Relaxed structures: WSeTe

Sheets with different numbers of (0001) layers were taken from layered WSeTe, stacked as in the bulk. Each sheet stands free in vacuum, and its atoms and in-plane lattice relaxed.

A sheet of WSeTe (P63mc), 1 layer, relaxed in PBE+D3(BJ) (GPAW):
3
Lattice="3.3898 0 0 -1.6949 2.9356 0 0 0 16.5189" pbc="T T F"
Se 1.695 0.979 6.501
W 0 1.957 8.135
Te 1.695 0.979 10.014

A sheet of WSeTe (P63mc), 2 layers, relaxed in PBE+D3(BJ) (GPAW):
6
Lattice="3.3854 0 0 -1.6927 2.9319 0 0 0 23.1348" pbc="T T F"
Se 1.693 0.977 6.491
W 0 1.955 8.127
Te 1.693 0.977 10.007
Se 0 1.955 13.125
W 1.693 0.977 14.76
Te 0 1.955 16.639

A sheet of WSeTe (P63mc), 3 layers, relaxed in PBE+D3(BJ) (GPAW):
9
Lattice="3.3838 0 0 -1.6919 2.9304 0 0 0 29.7506" pbc="T T F"
Se 1.692 0.977 6.479
W 0 1.954 8.116
Te 1.692 0.977 9.996
Se 0 1.954 13.116
W 1.692 0.977 14.751
Te 0 1.954 16.63
Se 1.692 0.977 19.751
W 0 1.954 21.387
Te 1.692 0.977 23.267
